Orthorhombic Al3B4N5As2 from first principles

This crystal was modelled from Al3B4P5As2 (Imm2; itself made from BP by substitution) by replacing P by N.

The geometry is from r2SCAN (VASP, 520 eV cutoff) under symmetry constraints. Values from the machine-learned potential PET-OMAD-S follow a separate relaxation.

Computing times, on virtual CPUs of a shared Intel Xeon server
Method | k-points | One run
r2SCAN (VASP) | 9×9×9 | 3.1 min on 8 CPUs
r2SCAN+rVV10 (VASP) | 9×9×9 | 17 min on 2 CPUs
mBEEF (VASP) | 9×9×9 | 2.4 min on 12 CPUs
HSE06 (VASP) | 5×5×5 | 42 min on 16 CPUs
PET-OMAD-S | n/a | 1.3 s on 1 CPU
One run is the wall time to compute the 14-atom cell from scratch, at fixed geometry with those k-points, plus any analysis of its bands, orbitals and charges, which differs between methods.

An atom moved by 0.8 Å as the cell relaxed, so its bonds may not be those that it was built with. The density of states is a broadened average over interpolated bands, and can be 20% or more from the value at the Fermi level itself.

data_Al3B4N5As2
_symmetry_space_group_name_H-M 'Imm2'
_symmetry_Int_Tables_number 44
_cell_length_a 2.914
_cell_length_b 3.047
_cell_length_c 31.132
_cell_angle_alpha 90
_cell_angle_beta 90
_cell_angle_gamma 90
loop_
_atom_site_label
_atom_site_fract_x
_atom_site_fract_y
_atom_site_fract_z
B1 0 0 0.0156
B2 0 0 0.7067
B3 0 0 0.153
B4 0 0 0.5988
Al1 0 0 0.4113
Al2 0 0 0.8415
Al3 0 0 0.2688
N1 0 0.5 0.3781
N2 0.5 0 0.3054
N3 0 0.5 0.233
N4 0.5 0 0.1791
N5 0 0.5 0.1259
As1 0.5 0 0.0572
As2 0.5 0 0.4756

At 0 K, PET-OMAD-S finds no imaginary vibration in a supercell of 56 atoms.

Property | Method and value
Formation energy (eV/atom) | r2SCAN gives −0.629, PET-OMAD-S gives −0.602
Volume per atom (Å³) | r2SCAN gives 9.87, PET-OMAD-S gives 9.83
Bulk modulus (GPa) | PET-OMAD-S gives 198
Density of states within 0.4 eV of E_F (states/eV per atom) | r2SCAN gives 0.11

It has no band gap in r2SCAN.